Relaxed structures: Co3Ag4Cu

Biaxial strain was applied to Co3Ag4Cu in the (001) plane. Positive strain is tensile. Indices refer to the conventional cell of the ordered crystal (P2/m). The atoms and the rest of the lattice relaxed, so that the only stress is the imposed one.

Co3Ag4Cu (P2/m), +0.5% biaxial strain in the (001) plane, spin-polarized, relaxed in PBEsol (VASP):
{"group": "P2/m", "cell": {"a": 4.758, "b": 2.662, "c": 8.783, "beta": 93.53}, "sites": [["Ag", "1a", 0, 0, 0], ["Ag", "1c", 0, 0, 0.5], ["Ag", "2m", 0.3266, 0, 0.7535], ["Co", "1h", 0.5, 0.5, 0.5], ["Co", "2n", 0.1969, 0.5, 0.2625], ["Cu", "1e", 0.5, 0.5, 0]]}

Co3Ag4Cu (P2/m), +1% biaxial strain in the (001) plane, spin-polarized, relaxed in PBEsol (VASP):
{"group": "P2/m", "cell": {"a": 4.781, "b": 2.675, "c": 8.747, "beta": 93.49}, "sites": [["Ag", "1a", 0, 0, 0], ["Ag", "1c", 0, 0, 0.5], ["Ag", "2m", 0.3271, 0, 0.7535], ["Co", "1h", 0.5, 0.5, 0.5], ["Co", "2n", 0.198, 0.5, 0.2625], ["Cu", "1e", 0.5, 0.5, 0]]}

Co3Ag4Cu (P2/m), +1.5% biaxial strain in the (001) plane, spin-polarized, relaxed in PBEsol (VASP):
{"group": "P2/m", "cell": {"a": 4.805, "b": 2.689, "c": 8.711, "beta": 93.45}, "sites": [["Ag", "1a", 0, 0, 0], ["Ag", "1c", 0, 0, 0.5], ["Ag", "2m", 0.3277, 0, 0.7534], ["Co", "1h", 0.5, 0.5, 0.5], ["Co", "2n", 0.199, 0.5, 0.2625], ["Cu", "1e", 0.5, 0.5, 0]]}

Co3Ag4Cu (P2/m), +1.5% biaxial strain in the (001) plane, other dimensions held, spin-polarized, relaxed in PBEsol (VASP):
{"group": "P2/m", "cell": {"a": 4.805, "b": 2.689, "c": 8.819, "beta": 93.63}, "sites": [["Ag", "1a", 0, 0, 0], ["Ag", "1c", 0, 0, 0.5], ["Ag", "2m", 0.3264, 0, 0.7537], ["Co", "1h", 0.5, 0.5, 0.5], ["Co", "2n", 0.1993, 0.5, 0.2635], ["Cu", "1e", 0.5, 0.5, 0]]}
